Relaxed structures: PbCd4S5

In PbCd4S5, every Cd atom was replaced by Zn or Hg. Each began in the structure of PbCd4S5, and the atoms and the lattice relaxed within its symmetry.

PbCd4S5 (I4/mmm), unstable to distortion according to a learned potential, relaxed in N12 (VASP):
{"group": "I4/mmm", "cell": {"a": 3.936, "c": 27.254}, "sites": [["Cd", "4e", 0, 0, 0.202], ["Cd", "4e", 0, 0, 0.3958], ["Pb", "2a", 0, 0, 0], ["S", "2b", 0, 0, 0.5], ["S", "4e", 0, 0, 0.1056], ["S", "4e", 0, 0, 0.2987]]}

PbCd4S5 (I4/mmm), unstable to distortion according to a learned potential, relaxed in vdW-DF (SIESTA):
{"group": "I4/mmm", "cell": {"a": 4.082, "c": 28.34}, "sites": [["Cd", "4e", 0, 0, 0.2019], ["Cd", "4e", 0, 0, 0.3962], ["Pb", "2a", 0, 0, 0], ["S", "2b", 0, 0, 0.5], ["S", "4e", 0, 0, 0.1056], ["S", "4e", 0, 0, 0.2989]]}

PbZn4S5 (I4/mmm), unstable to distortion according to a learned potential, relaxed in N12 (VASP):
{"group": "I4/mmm", "cell": {"a": 3.793, "c": 25.344}, "sites": [["Pb", "2a", 0, 0, 0], ["S", "2b", 0, 0, 0.5], ["S", "4e", 0, 0, 0.1107], ["S", "4e", 0, 0, 0.2968], ["Zn", "4e", 0, 0, 0.2037], ["Zn", "4e", 0, 0, 0.3904]]}

PbZn4S5 (I4/mmm), unstable to distortion according to a learned potential, relaxed in vdW-DF (SIESTA):
{"group": "I4/mmm", "cell": {"a": 3.928, "c": 26.607}, "sites": [["Pb", "2a", 0, 0, 0], ["S", "2b", 0, 0, 0.5], ["S", "4e", 0, 0, 0.1103], ["S", "4e", 0, 0, 0.2972], ["Zn", "4e", 0, 0, 0.2034], ["Zn", "4e", 0, 0, 0.3915]]}

PbHg4S5 (I4/mmm), unstable to distortion according to a learned potential, relaxed in N12 (VASP):
{"group": "I4/mmm", "cell": {"a": 4.001, "c": 27.304}, "sites": [["Hg", "4e", 0, 0, 0.2016], ["Hg", "4e", 0, 0, 0.3962], ["Pb", "2a", 0, 0, 0], ["S", "2b", 0, 0, 0.5], ["S", "4e", 0, 0, 0.1044], ["S", "4e", 0, 0, 0.2982]]}

PbHg4S5 (I4/mmm), unstable to distortion according to a learned potential, relaxed in vdW-DF (SIESTA):
{"group": "I4/mmm", "cell": {"a": 4.12, "c": 28.587}, "sites": [["Hg", "4e", 0, 0, 0.2016], ["Hg", "4e", 0, 0, 0.3968], ["Pb", "2a", 0, 0, 0], ["S", "2b", 0, 0, 0.5], ["S", "4e", 0, 0, 0.1044], ["S", "4e", 0, 0, 0.2985]]}

PbHg4S5 (I4/mmm), held on the lattice of PbCd4S5, relaxed in r2SCAN (VASP):
{"group": "I4/mmm", "cell": {"a": 3.964, "c": 27.546}, "sites": [["Hg", "4e", 0, 0, 0.2015], ["Hg", "4e", 0, 0, 0.3965], ["Pb", "2a", 0, 0, 0], ["S", "2b", 0, 0, 0.5], ["S", "4e", 0, 0, 0.1034], ["S", "4e", 0, 0, 0.2986]]}

PbHg4S5 (I4/mmm), held on the lattice of PbCd4S5, relaxed in PBEsol (VASP):
{"group": "I4/mmm", "cell": {"a": 3.923, "c": 27.25}, "sites": [["Hg", "4e", 0, 0, 0.2015], ["Hg", "4e", 0, 0, 0.3971], ["Pb", "2a", 0, 0, 0], ["S", "2b", 0, 0, 0.5], ["S", "4e", 0, 0, 0.1033], ["S", "4e", 0, 0, 0.2987]]}

PbHg4S5 (I4/mmm), held on the lattice of PbCd4S5, relaxed in N12 (VASP):
{"group": "I4/mmm", "cell": {"a": 3.936, "c": 27.256}, "sites": [["Hg", "4e", 0, 0, 0.2016], ["Hg", "4e", 0, 0, 0.3964], ["Pb", "2a", 0, 0, 0], ["S", "2b", 0, 0, 0.5], ["S", "4e", 0, 0, 0.1037], ["S", "4e", 0, 0, 0.2985]]}

PbHg4S5 (I4/mmm), held on the lattice of PbCd4S5, relaxed in vdW-DF (SIESTA):
{"group": "I4/mmm", "cell": {"a": 4.082, "c": 28.34}, "sites": [["Hg", "4e", 0, 0, 0.2016], ["Hg", "4e", 0, 0, 0.397], ["Pb", "2a", 0, 0, 0], ["S", "2b", 0, 0, 0.5], ["S", "4e", 0, 0, 0.1042], ["S", "4e", 0, 0, 0.2987]]}
